Relaxed structures: GdScO3

The amount of Er in GdScO3 was varied, by putting it in place of one Gd atom in cells of 40 and 20 atoms. In each cell the atoms and the lattice relaxed.

GdScO3 (Pnma), spin-polarized, relaxed in vdW-DF2 (VASP):
{"group": "Pnma", "cell": {"a": 5.871, "b": 8.123, "c": 5.597}, "sites": [["Gd", "4c", 0.0595, 0.25, 0.4833], ["O", "4c", 0.0512, 0.75, 0.1221], ["O", "8d", 0.1951, 0.5636, 0.6924], ["Sc", "4a", 0, 0, 0]]}

GdScO3 (Pnma), spin-polarized, relaxed in PBEsol0 (our DFT code):
{"group": "Pnma", "cell": {"a": 5.698, "b": 7.872, "c": 5.434}, "sites": [["Gd", "4c", 0.0606, 0.25, 0.4816], ["O", "4c", 0.0502, 0.75, 0.1216], ["O", "8d", 0.1962, 0.5639, 0.694], ["Sc", "4a", 0, 0, 0]]}

Er substituting for Gd in GdScO3 (Pnma), 12.5% Er, spin-polarized, relaxed in PBEsol (our DFT code):
40
Lattice="-5.7095 0 -5.4361 5.7114 0 -5.4381 0 -7.8931 0" pbc="T T T"
Sc 0.002 -7.889 -10.866
Sc 0.002 -3.951 -10.866
O 0.292 -1.973 -10.204
O -1.089 -7.372 -9.179
O -1.089 -4.468 -9.179
Er 0.355 -5.92 -8.271
Sc -2.846 -7.888 -8.153
Sc 2.849 -7.888 -8.157
Sc -2.846 -3.951 -8.153
Sc 2.849 -3.951 -8.157
Gd -0.347 -1.973 -8.055
O -3.151 -5.92 -7.482
O 2.534 -5.92 -7.487
O 1.123 -3.428 -7.104
O 1.123 -0.519 -7.104
O -1.74 -3.435 -6.482
O 3.97 -3.446 -6.483
O -1.74 -0.511 -6.482
O 3.97 -0.501 -6.483
O -0.284 -5.92 -6.155
Gd -3.203 -1.973 -5.541
Gd 2.504 -1.973 -5.543
Sc 0.003 -7.886 -5.447
Sc 0.003 -3.954 -5.447
Gd -2.501 -5.92 -5.333
Gd 3.201 -5.92 -5.345
O 0.289 -1.973 -4.768
O -3.981 -7.365 -4.377
O 1.742 -7.381 -4.388
O -3.981 -4.474 -4.377
O 1.742 -4.458 -4.388
O -1.12 -7.373 -3.778
O -1.12 -4.467 -3.778
O -2.564 -1.973 -3.387
O 3.149 -1.973 -3.391
Gd 0.351 -5.92 -2.818
Gd -0.347 -1.973 -2.617
O 1.119 -3.438 -1.665
O 1.119 -0.508 -1.665
O -0.3 -5.92 -0.673

Er substituting for Gd in GdScO3 (Pnma), 12.5% Er, spin-polarized, relaxed in r2SCAN (our DFT code):
40
Lattice="-5.7427 0 -5.4683 5.7434 0 -5.469 0 -7.9374 0" pbc="T T T"
Sc 0.001 -7.933 -10.929
Sc 0.001 -3.973 -10.929
O 0.288 -1.984 -10.27
O -1.093 -7.416 -9.228
O -1.093 -4.49 -9.228
Er 0.357 -5.953 -8.319
Sc -2.862 -7.932 -8.201
Sc 2.865 -7.932 -8.203
Sc -2.862 -3.974 -8.201
Sc 2.865 -3.974 -8.203
Gd -0.346 -1.984 -8.104
O -3.167 -5.953 -7.533
O 2.547 -5.953 -7.537
O 1.127 -3.454 -7.147
O 1.127 -0.515 -7.147
O -1.753 -3.462 -6.517
O 3.99 -3.474 -6.517
O -1.753 -0.506 -6.517
O 3.99 -0.495 -6.517
O -0.283 -5.953 -6.192
Gd -3.219 -1.984 -5.57
Gd 2.518 -1.984 -5.571
Sc 0.003 -7.929 -5.481
Sc 0.003 -3.977 -5.481
Gd -2.518 -5.953 -5.369
Gd 3.216 -5.953 -5.38
O 0.285 -1.984 -4.804
O -4.006 -7.412 -4.401
O 1.753 -7.43 -4.415
O -4.006 -4.494 -4.401
O 1.753 -4.476 -4.415
O -1.126 -7.42 -3.8
O -1.126 -4.486 -3.8
O -2.583 -1.984 -3.4
O 3.165 -1.984 -3.403
Gd 0.351 -5.953 -2.83
Gd -0.345 -1.984 -2.637
O 1.124 -3.465 -1.677
O 1.124 -0.503 -1.677
O -0.298 -5.953 -0.67
